Relaxed structures: MgSiAs2

Biaxial strain was applied to MgSiAs2 in the (100) plane. Positive strain is tensile. The atoms and the rest of the lattice relaxed, so that the only stress is the imposed one.

MgSiAs2 (I-42d), relaxed in optB86b-vdW (VASP):
{"group": "I-42d", "cell": {"a": 5.95, "c": 10.742}, "sites": [["As", "8d", 0.2158, 0.75, 0.625], ["Mg", "4a", 0, 0, 0], ["Si", "4b", 0, 0, 0.5]]}

MgSiAs2 (I-42d), relaxed in SCAN (VASP):
{"group": "I-42d", "cell": {"a": 5.9, "c": 10.696}, "sites": [["As", "8d", 0.214, 0.75, 0.625], ["Mg", "4a", 0, 0, 0], ["Si", "4b", 0, 0, 0.5]]}

MgSiAs2 (I-42d), -1.5% biaxial strain in the (100) plane, relaxed in HSE06 (VASP):
{"group": "I2_12_12_1", "cell": {"a": 5.821, "b": 5.993, "c": 10.525}, "sites": [["As", "4a", 0.2149, 0.5, 0.25], ["As", "4b", 0.25, 0.0384, 0], ["Mg", "4c", 0, 0.25, 0.6235], ["Si", "4c", 0, 0.25, 0.1258]]}

MgSiAs2 (I-42d), -1.5% biaxial strain in the (100) plane, relaxed in PBEsol (GPAW):
{"group": "I2_12_12_1", "cell": {"a": 5.848, "b": 6.024, "c": 10.463}, "sites": [["As", "4a", 0.216, 0.5, 0.25], ["As", "4b", 0.25, 0.0376, 0], ["Mg", "4c", 0, 0.25, 0.6233], ["Si", "4c", 0, 0.25, 0.1259]]}

MgSiAs2 (I-42d), -1.5% biaxial strain in the (100) plane, relaxed in r2SCAN (VASP):
{"group": "I2_12_12_1", "cell": {"a": 5.823, "b": 5.994, "c": 10.539}, "sites": [["As", "4a", 0.2157, 0.5, 0.25], ["As", "4b", 0.25, 0.0376, 0], ["Mg", "4c", 0, 0.25, 0.6236], ["Si", "4c", 0, 0.25, 0.1258]]}

MgSiAs2 (I-42d), -1.5% biaxial strain in the (100) plane, relaxed in SCAN (VASP):
{"group": "I2_12_12_1", "cell": {"a": 5.813, "b": 5.985, "c": 10.528}, "sites": [["As", "4a", 0.2159, 0.5, 0.25], ["As", "4b", 0.25, 0.0375, 0], ["Mg", "4c", 0, 0.25, 0.6236], ["Si", "4c", 0, 0.25, 0.1258]]}

MgSiAs2 (I-42d), -1.5% biaxial strain in the (100) plane, relaxed in LDA (SIESTA):
{"group": "I2_12_12_1", "cell": {"a": 5.815, "b": 5.991, "c": 10.487}, "sites": [["As", "4a", 0.2176, 0.5, 0.25], ["As", "4b", 0.25, 0.0362, 0], ["Mg", "4c", 0, 0.25, 0.6232], ["Si", "4c", 0, 0.25, 0.1259]]}

MgSiAs2 (I-42d), -3% biaxial strain in the (100) plane, relaxed in HSE06 (VASP):
{"group": "I2_12_12_1", "cell": {"a": 5.732, "b": 6.074, "c": 10.365}, "sites": [["As", "4a", 0.217, 0.5, 0.25], ["As", "4b", 0.25, 0.0398, 0], ["Mg", "4c", 0, 0.25, 0.6218], ["Si", "4c", 0, 0.25, 0.1267]]}

MgSiAs2 (I-42d), -3% biaxial strain in the (100) plane, relaxed in PBEsol (GPAW):
{"group": "I2_12_12_1", "cell": {"a": 5.759, "b": 6.11, "c": 10.304}, "sites": [["As", "4a", 0.2184, 0.5, 0.25], ["As", "4b", 0.25, 0.0392, 0], ["Mg", "4c", 0, 0.25, 0.6213], ["Si", "4c", 0, 0.25, 0.127]]}

MgSiAs2 (I-42d), -3% biaxial strain in the (100) plane, relaxed in r2SCAN (VASP):
{"group": "I2_12_12_1", "cell": {"a": 5.734, "b": 6.075, "c": 10.378}, "sites": [["As", "4a", 0.2177, 0.5, 0.25], ["As", "4b", 0.25, 0.039, 0], ["Mg", "4c", 0, 0.25, 0.622], ["Si", "4c", 0, 0.25, 0.1267]]}

MgSiAs2 (I-42d), -3% biaxial strain in the (100) plane, relaxed in SCAN (VASP):
{"group": "I2_12_12_1", "cell": {"a": 5.724, "b": 6.067, "c": 10.368}, "sites": [["As", "4a", 0.2178, 0.5, 0.25], ["As", "4b", 0.25, 0.0389, 0], ["Mg", "4c", 0, 0.25, 0.622], ["Si", "4c", 0, 0.25, 0.1267]]}

MgSiAs2 (I-42d), -3% biaxial strain in the (100) plane, relaxed in LDA (SIESTA):
{"group": "I2_12_12_1", "cell": {"a": 5.727, "b": 6.077, "c": 10.328}, "sites": [["As", "4a", 0.2199, 0.5, 0.25], ["As", "4b", 0.25, 0.038, 0], ["Mg", "4c", 0, 0.25, 0.6211], ["Si", "4c", 0, 0.25, 0.127]]}

MgSiAs2 (I-42d), -4.5% biaxial strain in the (100) plane, relaxed in HSE06 (VASP):
{"group": "I2_12_12_1", "cell": {"a": 5.643, "b": 6.154, "c": 10.205}, "sites": [["As", "4a", 0.2193, 0.5, 0.25], ["As", "4b", 0.25, 0.0412, 0], ["Mg", "4c", 0, 0.25, 0.62], ["Si", "4c", 0, 0.25, 0.1278]]}

MgSiAs2 (I-42d), -4.5% biaxial strain in the (100) plane, relaxed in PBEsol (GPAW):
{"group": "I2_12_12_1", "cell": {"a": 5.67, "b": 6.195, "c": 10.144}, "sites": [["As", "4a", 0.2211, 0.5, 0.25], ["As", "4b", 0.25, 0.0409, 0], ["Mg", "4c", 0, 0.25, 0.6191], ["Si", "4c", 0, 0.25, 0.1282]]}

MgSiAs2 (I-42d), -4.5% biaxial strain in the (100) plane, relaxed in r2SCAN (VASP):
{"group": "I2_12_12_1", "cell": {"a": 5.645, "b": 6.156, "c": 10.218}, "sites": [["As", "4a", 0.2199, 0.5, 0.25], ["As", "4b", 0.25, 0.0403, 0], ["Mg", "4c", 0, 0.25, 0.6202], ["Si", "4c", 0, 0.25, 0.1277]]}

MgSiAs2 (I-42d), -4.5% biaxial strain in the (100) plane, relaxed in optB86b-vdW (VASP):
{"group": "I2_12_12_1", "cell": {"a": 5.682, "b": 6.206, "c": 10.26}, "sites": [["As", "4a", 0.2226, 0.5, 0.25], ["As", "4b", 0.25, 0.0392, 0], ["Mg", "4c", 0, 0.25, 0.6194], ["Si", "4c", 0, 0.25, 0.128]]}

MgSiAs2 (I-42d), -4.5% biaxial strain in the (100) plane, relaxed in SCAN (VASP):
{"group": "I2_12_12_1", "cell": {"a": 5.636, "b": 6.147, "c": 10.208}, "sites": [["As", "4a", 0.22, 0.5, 0.25], ["As", "4b", 0.25, 0.0402, 0], ["Mg", "4c", 0, 0.25, 0.6203], ["Si", "4c", 0, 0.25, 0.1277]]}

MgSiAs2 (I-42d), -4.5% biaxial strain in the (100) plane, relaxed in LDA (SIESTA):
{"group": "I2_12_12_1", "cell": {"a": 5.638, "b": 6.161, "c": 10.168}, "sites": [["As", "4a", 0.2225, 0.5, 0.25], ["As", "4b", 0.25, 0.0397, 0], ["Mg", "4c", 0, 0.25, 0.6188], ["Si", "4c", 0, 0.25, 0.1283]]}

MgSiAs2 (I-42d), -4.5% biaxial strain in the (100) plane, other dimensions held, relaxed in HSE06 (VASP):
{"group": "I2_12_12_1", "cell": {"a": 5.643, "b": 5.909, "c": 10.205}, "sites": [["As", "4a", 0.2193, 0.5, 0.25], ["As", "4b", 0.25, 0.0371, 0], ["Mg", "4c", 0, 0.25, 0.6218], ["Si", "4c", 0, 0.25, 0.1268]]}

MgSiAs2 (I-42d), -4.5% biaxial strain in the (100) plane, other dimensions held, relaxed in PBEsol (GPAW):
{"group": "I2_12_12_1", "cell": {"a": 5.67, "b": 5.937, "c": 10.144}, "sites": [["As", "4a", 0.2209, 0.5, 0.25], ["As", "4b", 0.25, 0.0365, 0], ["Mg", "4c", 0, 0.25, 0.6213], ["Si", "4c", 0, 0.25, 0.1271]]}

MgSiAs2 (I-42d), -4.5% biaxial strain in the (100) plane, other dimensions held, relaxed in r2SCAN (VASP):
{"group": "I2_12_12_1", "cell": {"a": 5.645, "b": 5.911, "c": 10.218}, "sites": [["As", "4a", 0.2198, 0.5, 0.25], ["As", "4b", 0.25, 0.0364, 0], ["Mg", "4c", 0, 0.25, 0.622], ["Si", "4c", 0, 0.25, 0.1267]]}

MgSiAs2 (I-42d), -4.5% biaxial strain in the (100) plane, other dimensions held, relaxed in SCAN (VASP):
{"group": "I2_12_12_1", "cell": {"a": 5.636, "b": 5.901, "c": 10.208}, "sites": [["As", "4a", 0.2201, 0.5, 0.25], ["As", "4b", 0.25, 0.0365, 0], ["Mg", "4c", 0, 0.25, 0.6219], ["Si", "4c", 0, 0.25, 0.1268]]}

MgSiAs2 (I-42d), -4.5% biaxial strain in the (100) plane, other dimensions held, relaxed in LDA (SIESTA):
{"group": "I2_12_12_1", "cell": {"a": 5.638, "b": 5.904, "c": 10.168}, "sites": [["As", "4a", 0.2221, 0.5, 0.25], ["As", "4b", 0.25, 0.0354, 0], ["Mg", "4c", 0, 0.25, 0.6211], ["Si", "4c", 0, 0.25, 0.1271]]}
